Magnetic moments of Sc2Cr4Si5 (Ibam)

The starting structure is Materials Project mp-17334.

Method
VASP relaxed the atoms and the lattice in PBE, with PBE PAW potentials (Si, Sc_sv, Cr_pv), a 520 eV cutoff, Gaussian smearing of 0.1 eV and 6×6×6 k-points along the computed cell's own vectors. The spins are collinear and spin–orbit coupling is left out, so no moment has an orbital part. An atom's moment is the part within a sphere round it, so the atoms' moments needn't add up to the cell's. In a test, such moments on V to Ni lay typically 0.2 to 0.4 μB from measured ordered moments. In a test, a search of spin orders like the one below ended with antiparallel spins for three in four known antiferromagnets, and with parallel ones for seven in eight ferromagnets.

Computing times, on virtual CPUs of a shared server
Method | k-points | Work | Runs | Total CPU time
PBE (VASP) | 6×6×6 | 1 cell of 22 atoms, relaxed | 4 | 7 h
A total includes any relaxation, mostly from another method's geometry, and further runs for band edges, spin states, other properties or references, whose cells and meshes can differ.

The PBE formation energy is against the pure elements, each relaxed by the same method, and has no fitted corrections. In a test on known compounds, such values lay typically 0.05 eV per atom from measured enthalpies, and over 0.18 in one case of ten. It doesn't show whether the crystal is stable against other compounds.

Structure
The crystal is orthorhombic (Ibam). Its 22-atom cell in fractional coordinates:
a, b, c = 4.895, 7.561, 9.233 Å; α, β, γ = 114.17°, 74.63°, 90°
Si 0.25 0 0
Si 0.711 0.9964 0.5781
Si 0.289 0.0036 0.4219
Si 0.789 0.4183 0.4219
Si 0.75 0 0
Si 0.4361 0.4861 0.1277
Si 0.5639 0.5139 0.8723
Si 0.0639 0.3584 0.8723
Si 0.9361 0.6416 0.1277
Si 0.211 0.5817 0.5781
Sc 0.3578 0.2614 0.2845
Sc 0.8578 0.0231 0.2845
Sc 0.1422 0.9769 0.7155
Sc 0.6422 0.7386 0.7155
Cr 0.5594 0.6906 0.3811
Cr 0.0594 0.6906 0.3811
Cr 0.4406 0.3094 0.6189
Cr 0.0619 0.6838 0.8762
Cr 0.9381 0.3162 0.1238
Cr 0.4381 0.8076 0.1238
Cr 0.5619 0.1924 0.8762
Cr 0.9406 0.3094 0.6189

Spin moments in μB, in the same order of atoms:
PBE: −0.02 −0.01 −0.01 −0.01 −0.02 −0.02 −0.02 −0.02 −0.02 −0.01 −0.04 −0.04 −0.04 −0.04 0.15 0.15 0.15 0.53 0.53 0.53 0.53 0.15

Results
Net spin moment of the 22-atom cell: PBE gives 2.35 μB
Formation energy: PBE gives −0.543 eV/atom
Volume: PBE gives 13.56 Å³ per atom

In PBE the state given has parallel spins, and no gap or one of under 0.1 eV. Its spins started with sizes of 3 μB on Cr. The crystal was first relaxed from a start with parallel spins, and two other patterns of signs were then tried at that geometry. The first state is the one given. The nearest other had antiparallel spins that cancel, and lay within 1 meV per atom of Cr of it, above or below. So small a difference leaves the true order open. The relaxation kept the symmetry of the atoms and their starting spins. Any distortions of under 0.02 Å were then averaged out.